Computed properties of Li4AgCl5 (I4/mmm)

The starting structure is that of LiCl (Fm-3m), with 1/5 of the Li replaced by Ag in one ordered arrangement.

Method
PBE: plane-wave DFT (Quantum ESPRESSO), gave the structure
HSE06: hybrid DFT (VASP), at the PBE geometry
PET-MAD-S 1.6: machine-learned potential, relaxed for itself
LAK: meta-GGA DFT (VASP), at the PBE geometry

Computing times, on virtual CPUs of a shared server
Method | k-points | One run
PBE (Quantum ESPRESSO) | 6×6×6 | 2.6 min on 2 CPUs
LAK (VASP) | 6×6×6 | not given
HSE06 (VASP) | 4×4×4 | not given
PET-MAD-S 1.6 | n/a | under 1 s on 1 CPU
One run is the wall time to compute the 10-atom cell from scratch, at fixed geometry with those k-points, plus any analysis of its bands, orbitals and charges, which differs between methods.

Structure
The crystal is tetragonal (I4/mmm). Its primitive cell in POSCAR format:
Li4AgCl5
1.0
0 -3.7483 0
-3.7483 0 0
1.8742 -1.8742 -13.2926
Li Cl Ag
4 5 1
Direct
0.7974 0.2026 0.4052
0.3918 0.6082 0.2164
0.6082 0.3918 0.7836
0.2026 0.7974 0.5948
0.8919 0.1081 0.2163
0.5 0.5 0
0.1081 0.8919 0.7837
0.7026 0.2974 0.5948
0.2974 0.7026 0.4052
0 0 0

Li has 6 Cl at 2.51 to 2.88 Å; Ag has 6 Cl at 2.65 to 2.87 Å.

Properties
Band gap (eV): PBE gives 1.84, HSE06 gives 3.32, LAK gives 2.71
Formation energy (eV/atom): PBE gives −1.563, PET-MAD-S 1.6 gives −1.781
Volume per atom (Å³): PBE gives 18.68, PET-MAD-S 1.6 gives 18.28
Bulk modulus (GPa): PBE gives 32, PET-MAD-S 1.6 gives 37
Harmonic-mean electron mass (m_e): PBE gives 0.518
Harmonic-mean hole mass (m_e): PBE gives 0.60
Shear modulus (GPa): PBE gives 14, PET-MAD-S 1.6 gives 17

In PBE the gap is indirect; the valence edge is mainly Cl p and Ag d; the conduction edge is mainly Ag s and Cl s.

Stability
At 0 K, PBE finds no imaginary vibration at the zone centre, though PET-MAD-S 1.6 finds it unstable, with imaginary vibration in a supercell of 40 atoms (down to 37i cm⁻¹).